Na3Ca2Cl7 (I4/mmm)

Na3Ca2Cl7 was modelled from Rb3Ca2Cl7 (I4/mmm) by replacing Rb by Na.

How was it computed?
VASP relaxed the cell in PBEsol, with PBE PAW potentials (Na_pv, Cl, Ca_sv), a 450 eV cutoff, Gaussian smearing of 0.02 eV. That geometry also served for mBJ (VASP). A copy was also relaxed with the machine-learned potential MACE-MPA-0.

Computing times, on virtual CPUs of a shared server
Method | k-points | One run
PBEsol (VASP) | 5×5×5 | 3.4 min on 1 CPU
mBJ (VASP) | 5×5×5 | 6 min on 2 CPUs
MACE-MPA-0 | n/a | under 1 s on 1 CPU
One run is the wall time to compute the 12-atom cell from scratch, at fixed geometry with those k-points, plus any analysis of its bands, orbitals and charges, which differs between methods.

A machine-learned potential finds that this structure, once disturbed, distorts and gains at least 132 meV per atom.

Where are the atoms?
The crystal is tetragonal (I4/mmm). Its primitive cell in fractional coordinates:
a, b, c = 5.283, 5.283, 12.817 Å; α, β, γ = 101.89°, 78.11°, 90°
Cl 0.6038 0.8962 0.7925
Cl 0.3962 0.1038 0.2075
Cl 0.1038 0.3962 0.7925
Cl 0.8962 0.6038 0.2075
Cl 0.2145 0.7855 0.571
Cl 0.7855 0.2145 0.429
Cl 0 0 0
Ca 0.1093 0.8907 0.7813
Ca 0.8907 0.1093 0.2187
Na 0.3204 0.6796 0.3591
Na 0.6796 0.3204 0.6409
Na 0.5 0.5 0

What does the calculation predict?
Band gap (eV): PBEsol gives 3.61, mBJ gives 6.44
Formation energy (eV/atom): PBEsol gives −1.997, MACE-MPA-0 gives −2.077
Volume per atom (Å³): PBEsol gives 28.51, MACE-MPA-0 gives 30.50
Harmonic-mean electron mass (m_e): PBEsol gives 0.548, mBJ gives 1.024

In PBEsol the gap is indirect; the valence edge is mainly Cl p.

What is known of its stability?
At 0 K, MACE-MPA-0 finds it unstable, with imaginary vibration at the zone centre (down to 95i cm⁻¹).